Relaxed structures: GaS

One point defect at a time was put into strained GaS: S vacancy; Ga-on-S antisite. The perfect cell has 32 atoms. Its lattice was held, and the atoms relaxed.

GaS (P63/mmc), under +0.8% of biaxial strain in the (0001) plane, relaxed in PBE+D3(BJ) (GPAW):
{"group": "P6_3/mmc", "cell": {"a": 3.617, "c": 15.428}, "sites": [["Ga", "4f", "1/3", "2/3", 0.6704], ["S", "4f", "1/3", "2/3", 0.0995]]}

A neutral S vacancy in GaS (P63/mmc), under +0.8% of biaxial strain in the (0001) plane, 32-atom cell, relaxed in PBE+D3(BJ) (GPAW):
{"group": "P3m1", "cell": {"a": 7.235, "c": 15.428}, "sites": [["Ga", "1a", 0, 0, 0.1698], ["Ga", "1a", 0, 0, 0.3289], ["Ga", "1c", "2/3", "1/3", 0.6745], ["Ga", "1c", "2/3", "1/3", 0.8334], ["Ga", "3d", 0.0002, 0.5001, 0.1682], ["Ga", "3d", 0.0005, 0.5002, 0.3276], ["Ga", "3d", 0.153, 0.3061, 0.8331], ["Ga", "3d", 0.1642, 0.3285, 0.6717], ["S", "1a", 0, 0, 0.5967], ["S", "1c", "2/3", "1/3", 0.0977], ["S", "1c", "2/3", "1/3", 0.3983], ["S", "3d", 0.0031, 0.5015, 0.9004], ["S", "3d", 0.1659, 0.3317, 0.0974], ["S", "3d", 0.1671, 0.3341, 0.3991], ["S", "3d", 0.5003, 0.0007, 0.6026]]}

A neutral Ga-on-S antisite in GaS (P63/mmc), under +0.8% of biaxial strain in the (0001) plane, 32-atom cell, spin-polarized, relaxed in PBE+D3(BJ) (GPAW):
{"group": "P3m1", "cell": {"a": 7.235, "c": 15.428}, "sites": [["Ga", "1a", 0, 0, 0.1708], ["Ga", "1a", 0, 0, 0.3296], ["Ga", "1a", 0, 0, 0.9348], ["Ga", "1c", "2/3", "1/3", 0.6712], ["Ga", "1c", "2/3", "1/3", 0.8309], ["Ga", "3d", 0.1653, 0.3306, 0.8306], ["Ga", "3d", 0.1688, 0.3375, 0.6701], ["Ga", "3d", 0.5, 0.0001, 0.1673], ["Ga", "3d", 0.5, 0.0001, 0.327], ["S", "1a", 0, 0, 0.6014], ["S", "1c", "2/3", "1/3", 0.0965], ["S", "1c", "2/3", "1/3", 0.3978], ["S", "3d", 0.0003, 0.5001, 0.9016], ["S", "3d", 0.1649, 0.3297, 0.0961], ["S", "3d", 0.1673, 0.3347, 0.3984], ["S", "3d", 0.5015, 0.003, 0.5979]]}
